Relaxed structures: Ge2Ga2O5

Hydrostatic pressure was applied to Ge2Ga2O5. The atoms and the lattice relaxed at each pressure.

Ge2Ga2O5 (P-3m1), at 0.5 GPa, relaxed in rev-vdW-DF2 (VASP):
{"group": "P-3m1", "cell": {"a": 3.1, "c": 12.756}, "sites": [["Ga", "2c", 0, 0, 0.3424], ["Ge", "2d", "1/3", "2/3", 0.8833], ["O", "1a", 0, 0, 0], ["O", "2d", "1/3", "2/3", 0.2349], ["O", "2d", "1/3", "2/3", 0.6032]]}

Ge2Ga2O5 (P-3m1), at 1 GPa, relaxed in rev-vdW-DF2 (VASP):
{"group": "P-3m1", "cell": {"a": 3.097, "c": 12.7}, "sites": [["Ga", "2c", 0, 0, 0.3436], ["Ge", "2d", "1/3", "2/3", 0.8828], ["O", "1a", 0, 0, 0], ["O", "2d", "1/3", "2/3", 0.2358], ["O", "2d", "1/3", "2/3", 0.6017]]}

Ge2Ga2O5 (P-3m1), at 1.5 GPa, relaxed in rev-vdW-DF2 (VASP):
{"group": "P-3m1", "cell": {"a": 3.093, "c": 12.656}, "sites": [["Ga", "2c", 0, 0, 0.3445], ["Ge", "2d", "1/3", "2/3", 0.8825], ["O", "1a", 0, 0, 0], ["O", "2d", "1/3", "2/3", 0.2365], ["O", "2d", "1/3", "2/3", 0.6005]]}
